Computed properties of Ti3Pt12Cu (P4/mmm)

Ti3Pt12Cu was modelled from Mn3Pt12Cu (P4/mmm) by replacing Mn by Ti.

Structure relaxed by r2SCAN in a DFT program. Relaxed separately: the hybrid HSE06, PBEsol and the machine-learned potential SevenNet-0.

Computing times, on virtual CPUs of a shared AMD EPYC server
Method | k-points | One run
r2SCAN | 8×8×2 | 1.8 min on 1 CPU
PBEsol | 8×8×2 | 59 s on 1 CPU
r2SCAN+rVV10 | 8×8×2 | 67 s on 1 CPU
HSE06 | 8×8×2 | 65 s on 8 CPUs
SevenNet-0 | n/a | under 1 s on 1 CPU
PBEsol+DMFT (w2dynamics) | 10×10×2 | not given
One run is the wall time to compute the 16-atom cell from scratch, at fixed geometry with those k-points, plus any analysis of its bands, orbitals and charges, which differs between methods. DMFT's k-points and times are for primitive cells, which can have fewer atoms, and one run covers its bands and all the iterations of its loop.

HSE06 tends to make a metal's bands too wide and its moments too large, so a GGA is often nearer to measurement. The density of states is a broadened average over interpolated bands, and can be 20% or more from the value at the Fermi level itself.

{"space_group": "P4/mmm (No. 123)", "abc_angstrom": [3.911, 3.911, 15.573], "angles": [90, 90, 90], "sites": [["Ti", "1a", 0, 0, 0], ["Ti", "2g", 0, 0, 0.2578], ["Cu", "1b", 0, 0, 0.5], ["Pt", "1c", 0.5, 0.5, 0], ["Pt", "1d", 0.5, 0.5, 0.5], ["Pt", "2h", 0.5, 0.5, 0.2497], ["Pt", "4i", 0, 0.5, 0.1249], ["Pt", "4i", 0, 0.5, 0.3745]]}

At 0 K, PBEsol finds no imaginary vibration at the zone centre, though SevenNet-0 finds a vibration that is very soft or unstable.

Property | r2SCAN | HSE06 | PBEsol | SevenNet-0
Formation energy (eV/atom) | −0.756 | −0.832 | −0.723 | −0.699
Volume per atom (Å³) | 14.89 | 14.77 | 14.64 | 15.33
Bulk modulus (GPa) | 252 | n/a | 263 | 227
Density of states within 0.4 eV of E_F (states/eV per atom) | 0.56 | 0.45 | 0.58 | n/a
Shear modulus (GPa) | 103 | n/a | 111 | 52
Debye temperature from elasticity (K) | 327 | n/a | 338 | 236
Highest phonon at Γ (cm⁻¹) | n/a | n/a | 264 | 181

It has no band gap in r2SCAN, and the states at the Fermi level are mainly Pt d. It has none in HSE06 either. Dynamical mean-field theory (PBEsol+DMFT in w2dynamics; U = 3.7 eV and J = 0.57 eV on Ti d) describes the paramagnet at 600 K. Such results depend on U and J. The paramagnet is a Fermi liquid. It has a mass enhancement of 1.0 and no large unscreened d moment.